Relaxed structures: AuGaPAs

Films of AuGaPAs with (11-20) faces were cut to different thicknesses. Each has the bulk's composition, and bare surfaces. Indices refer to the conventional cell of the ordered crystal (R3m). The in-plane lattice was held at the bulk's, and all atoms relaxed.

The (11-20) surface of AuGaPAs (R3m), 3.9 Å film, relaxed in PBE (VASP):
8
Lattice="7.2717 -0.0078 0 -2.0646 6.3975 0 0 0 14.939" pbc="T T F"
P 3.951 2.124 6.223
As -0.641 5.607 6.513
Au 5.867 3.31 7.023
Ga 3.571 0.138 7.391
Ga 2.538 3.337 7.548
Au 6.9 0.111 7.916
As 0.391 2.408 8.426
P 2.919 5.323 8.716

The (11-20) surface of AuGaPAs (R3m), 5.8 Å film, relaxed in PBE (VASP):
12
Lattice="7.2717 -0.0078 0 -2.0646 6.3975 0 0 0 16.878" pbc="T T F"
P 3.492 2.236 6.197
Au 5.67 2.923 6.83
Ga 3.677 0.055 6.958
As -0.624 5.3 7.172
Au 6.948 0.772 8.439
Ga 3.158 3.07 8.439
As 0.519 3.161 8.439
P 3.189 5.503 8.439
As -0.624 5.3 9.706
Ga 3.677 0.055 9.92
Au 5.67 2.923 10.048
P 3.492 2.236 10.681

The (11-20) surface of AuGaPAs (R3m), 7.8 Å film, relaxed in PBE (VASP):
16
Lattice="7.2717 -0.0078 0 -2.0646 6.3975 0 0 0 18.8171" pbc="T T F"
P 3.752 2.324 6.182
Ga 3.401 0.216 7.082
Au 5.766 2.967 7.299
As -0.72 5.368 7.767
Au 6.695 0.478 7.941
Ga 3.082 3.078 8.317
P 2.848 5.434 8.39
As 0.673 2.49 8.61
As -0.359 5.689 10.207
P 3.88 2.235 10.427
Ga 2.05 6.277 10.5
Au 5.662 3.677 10.876
As 0.312 2.17 11.05
Au 4.733 6.166 11.518
Ga 2.369 3.415 11.735
P 2.719 5.523 12.635
